Computed properties of BeMgO2 (I-42d)

BeMgO2 was modelled from BeCdO2 (I-42d) by replacing Cd by Mg.

HSE06: hybrid DFT (VASP), gave the structure
r2SCAN: meta-GGA DFT (VASP), relaxed for itself
RPA@r2SCAN: random-phase approximation (VASP), at the HSE06 geometry
PET-OMat-S: machine-learned potential, relaxed for itself

Computing times, on virtual CPUs of a shared Intel Xeon server
Method | k-points | One run
HSE06 (VASP) | 3×3×3 | 2.5 min on 1 CPU
r2SCAN (VASP) | 7×7×7 | 78 s on 1 CPU
mBJ (VASP) | 7×7×7 | 98 s on 1 CPU
TM (VASP) | 7×7×7 | 84 s on 1 CPU
RS-DDH (VASP) | 4×4×4 | 3.4 min on 4 CPUs
RPA@r2SCAN (VASP) | n/a | 24 min on 16 CPUs
HSE06+BSE (VASP) | 7×7×7 | 7.8 min on 16 CPUs
PET-OMat-S | n/a | under 1 s on 1 CPU
One run is the wall time to compute the 8-atom cell from scratch, at fixed geometry with those k-points, plus any analysis of its bands, orbitals and charges, which differs between methods. One run of RS-DDH (VASP) leaves out the run for its permittivity. Semilocal runs correct the energies, forces and stresses of HSE06 (VASP) for a coarse k-mesh, and a single run's time leaves them out. The time of a method with +BSE in its name includes its semilocal bands and screening, but not the run whose gap it borrows. The RPA's time for a cell covers about twenty starts of its program, on the primitive cell and several k-meshes, which count as one run.

The RPA's numerical error is about 5 meV per atom in a crystal with a clear gap and 15 in one without, or at times three times that, so it doesn't resolve smaller differences. The HSE06 k-mesh is coarse, which can put its gap about 0.1 eV off.

{"space_group": "I-42d (No. 122)", "abc_angstrom": [4.288, 4.288, 7.834], "angles": [90, 90, 90], "sites": [["Be", "4b", 0, 0, 0.5], ["O", "8d", 0.25, 0.1925, 0.375], ["Mg", "4a", 0, 0, 0]]}

Mg has 4 O at 1.96 Å; Be has 4 O at 1.67 Å.

At 0 K, PBEsol in the program VASP finds no imaginary vibration at the zone centre.

Property | Method and value
Band gap (eV) | HSE06 gives 6.53, r2SCAN gives 5.55
Formation energy (eV/atom) | HSE06 gives −2.737, r2SCAN gives −2.876, RPA@r2SCAN gives −2.919
Volume per atom (Å³) | HSE06 gives 9.00, r2SCAN gives 9.04, PET-OMat-S gives 9.31
Bulk modulus (GPa) | HSE06 gives 167, r2SCAN gives 165, PET-OMat-S gives 151
Harmonic-mean electron mass (m_e) | r2SCAN gives 0.421
Harmonic-mean hole mass (m_e) | r2SCAN gives 1.12
Shear modulus (GPa) | HSE06 gives 77, r2SCAN gives 76, PET-OMat-S gives 72

In HSE06 the gap is direct; the valence edge is mainly O p; the conduction edge is mainly O s and Mg s. Excitons were added by the Bethe-Salpeter equation (HSE06+BSE, in VASP), on r2SCAN bands moved rigidly to the gap of HSE06. The equation's k-mesh and limited bands can put its refractive index 5% off, or 10% near the absorption edge. HSE06's gap is often 1 to 3 eV too narrow in a wide-gap crystal, and about 1 eV in a thin film, which puts the excitons too low by as much, and an index up to 15% too high. In HSE06+BSE, the mean refractive index at 589 nm is 1.76.